Relaxed structures: Ag

Biaxial strain was applied to pure Ag in the (10-10) plane. Positive strain is tensile. The atoms and the rest of the lattice relaxed, so that the only stress is the imposed one.

Ag (P63/mmc), -1.2% biaxial strain in the (10-10) plane, relaxed in PBEsol (VASP):
{"group": "Cmcm", "cell": {"a": 2.836, "b": 5.038, "c": 4.623}, "sites": [["Ag", "4c", 0, 0.3365, 0.75]]}

Ag (P63/mmc), -1.2% biaxial strain in the (10-10) plane, relaxed in optB88-vdW (SIESTA):
{"group": "Cmcm", "cell": {"a": 2.882, "b": 5.119, "c": 4.71}, "sites": [["Ag", "4c", 0, 0.3371, 0.75]]}

Ag (P63/mmc), +1.2% biaxial strain in the (10-10) plane, relaxed in PBEsol (VASP):
{"group": "Cmcm", "cell": {"a": 2.905, "b": 4.906, "c": 4.736}, "sites": [["Ag", "4c", 0, 0.3304, 0.75]]}

Ag (P63/mmc), +1.2% biaxial strain in the (10-10) plane, relaxed in optB88-vdW (SIESTA):
{"group": "Cmcm", "cell": {"a": 2.952, "b": 4.985, "c": 4.824}, "sites": [["Ag", "4c", 0, 0.3295, 0.75]]}

Ag (P63/mmc), +2.4% biaxial strain in the (10-10) plane, relaxed in PBEsol (VASP):
{"group": "Cmcm", "cell": {"a": 2.939, "b": 4.838, "c": 4.792}, "sites": [["Ag", "4c", 0, 0.3273, 0.75]]}

Ag (P63/mmc), +2.4% biaxial strain in the (10-10) plane, relaxed in LDA (GPAW):
{"group": "Cmcm", "cell": {"a": 2.897, "b": 4.761, "c": 4.738}, "sites": [["Ag", "4c", 0, 0.3271, 0.75]]}

Ag (P63/mmc), +2.4% biaxial strain in the (10-10) plane, relaxed in r2SCAN (VASP):
{"group": "Cmcm", "cell": {"a": 2.98, "b": 4.912, "c": 4.85}, "sites": [["Ag", "4c", 0, 0.3277, 0.75]]}

Ag (P63/mmc), +2.4% biaxial strain in the (10-10) plane, relaxed in optB88-vdW (SIESTA):
{"group": "Cmcm", "cell": {"a": 2.987, "b": 4.915, "c": 4.882}, "sites": [["Ag", "4c", 0, 0.3238, 0.75]]}

Ag (P63/mmc), +2.4% biaxial strain in the (10-10) plane, other dimensions held, relaxed in PBEsol (VASP):
{"group": "Cmcm", "cell": {"a": 2.939, "b": 4.972, "c": 4.792}, "sites": [["Ag", "4c", 0, 0.3308, 0.75]]}

Ag (P63/mmc), +2.4% biaxial strain in the (10-10) plane, other dimensions held, relaxed in optB88-vdW (SIESTA):
{"group": "Cmcm", "cell": {"a": 2.987, "b": 5.052, "c": 4.882}, "sites": [["Ag", "4c", 0, 0.3302, 0.75]]}
